Relaxed structures: YN

The outermost plane of Y on both faces of a (001) film of YN was replaced by Sc, La or Lu. The film has 10 atoms in its cell. They relaxed, at the in-plane lattice that an earlier step gave it.

A (001) film of YN, about 12 Å thick, relaxed in LDA (GPAW):
10
Lattice="3.401 0 0 0 3.401 0 0 0 22.6438" pbc="T T F"
N 0 0 6.62
Y 1.7 1.7 6.569
Y 0 0 8.917
N 1.7 1.7 8.893
N 0 0 11.322
Y 1.7 1.7 11.322
Y 0 0 13.727
N 1.7 1.7 13.751
N 0 0 16.024
Y 1.7 1.7 16.075

A (001) film of YN, about 12 Å thick, with Sc for the outermost Y, relaxed in LDA (GPAW):
10
Lattice="3.401 0 0 0 3.401 0 0 0 22.5064" pbc="T T F"
N 0 0 6.615
Sc 1.7 1.7 6.661
Y 0 0 8.838
N 1.7 1.7 8.796
N 0 0 11.253
Y 1.7 1.7 11.253
Y 0 0 13.668
N 1.7 1.7 13.71
Sc 1.7 1.7 15.846
N 0 0 15.891

A (001) film of YN, about 12 Å thick, with La for the outermost Y, relaxed in LDA (GPAW):
10
Lattice="3.401 0 0 0 3.401 0 0 0 22.5064" pbc="T T F"
La 1.7 1.7 6.285
N 0 0 6.581
N 1.7 1.7 8.829
Y 0 0 8.858
N 0 0 11.253
Y 1.7 1.7 11.253
Y 0 0 13.648
N 1.7 1.7 13.677
N 0 0 15.925
La 1.7 1.7 16.221

A (001) film of YN, about 12 Å thick, with Lu for the outermost Y, relaxed in LDA (GPAW):
10
Lattice="3.401 0 0 0 3.401 0 0 0 22.5064" pbc="T T F"
N 0 0 6.566
Lu 1.7 1.7 6.564
N 1.7 1.7 8.816
Y 0 0 8.852
N 0 0 11.253
Y 1.7 1.7 11.253
Y 0 0 13.654
N 1.7 1.7 13.69
N 0 0 15.94
Lu 1.7 1.7 15.943
